Relaxed structures: Hf2Zr3CrN6

In Hf2Zr3CrN6, one Zr atom in 9 (site 2 of 2) was replaced by Sc, Ti or Nb. All runs used one cell of 36 atoms, in which the atoms and the lattice relaxed.

Hf2Zr3CrN6 (P-3m1), spin-polarized, relaxed in PBEsol:
{"group": "P-3m1", "cell": {"a": 3.18, "c": 15.183}, "sites": [["Cr", "1b", 0, 0, 0.5], ["Hf", "2d", "1/3", "2/3", 0.3498], ["N", "2c", 0, 0, 0.2654], ["N", "2d", "1/3", "2/3", 0.087], ["N", "2d", "1/3", "2/3", 0.5697], ["Zr", "1a", 0, 0, 0], ["Zr", "2d", "1/3", "2/3", 0.8262]]}

Sc substituting for Zr (site 2 of 2) in Hf2Zr3CrN6 (P-3m1), 1 in 9, spin-polarized, relaxed in PBEsol:
{"group": "P-31m", "cell": {"a": 5.501, "c": 15.167}, "sites": [["Cr", "1b", 0, 0, 0.5], ["Cr", "2d", "1/3", "2/3", 0.5], ["Hf", "6k", 0, 0.3332, 0.3488], ["N", "2e", 0, 0, 0.2652], ["N", "4h", "1/3", "2/3", 0.2645], ["N", "6k", 0, 0.3302, 0.086], ["N", "6k", 0, 0.3335, 0.5699], ["Sc", "1a", 0, 0, 0], ["Zr", "2c", "1/3", "2/3", 0], ["Zr", "6k", 0, 0.3313, 0.827]]}

Ti substituting for Zr (site 2 of 2) in Hf2Zr3CrN6 (P-3m1), 1 in 9, spin-polarized, relaxed in PBEsol:
{"group": "P-31m", "cell": {"a": 5.487, "c": 15.127}, "sites": [["Cr", "1b", 0, 0, 0.5], ["Cr", "2d", "1/3", "2/3", 0.5], ["Hf", "6k", 0, 0.3332, 0.6515], ["N", "2e", 0, 0, 0.2633], ["N", "4h", "1/3", "2/3", 0.2638], ["N", "6k", 0, 0.3258, 0.9161], ["N", "6k", 0, 0.3335, 0.4299], ["Ti", "1a", 0, 0, 0], ["Zr", "2c", "1/3", "2/3", 0], ["Zr", "6k", 0, 0.3324, 0.1716]]}

Nb substituting for Zr (site 2 of 2) in Hf2Zr3CrN6 (P-3m1), 1 in 9, spin-polarized, relaxed in PBEsol:
{"group": "P-31m", "cell": {"a": 5.496, "c": 15.149}, "sites": [["Cr", "1b", 0, 0, 0.5], ["Cr", "2d", "1/3", "2/3", 0.5], ["Hf", "6k", 0, 0.3327, 0.3489], ["N", "2e", 0, 0, 0.2641], ["N", "4h", "1/3", "2/3", 0.2642], ["N", "6k", 0, 0.3324, 0.0858], ["N", "6k", 0, 0.3338, 0.5699], ["Nb", "1a", 0, 0, 0], ["Zr", "2c", "1/3", "2/3", 0], ["Zr", "6k", 0, 0.3314, 0.8278]]}
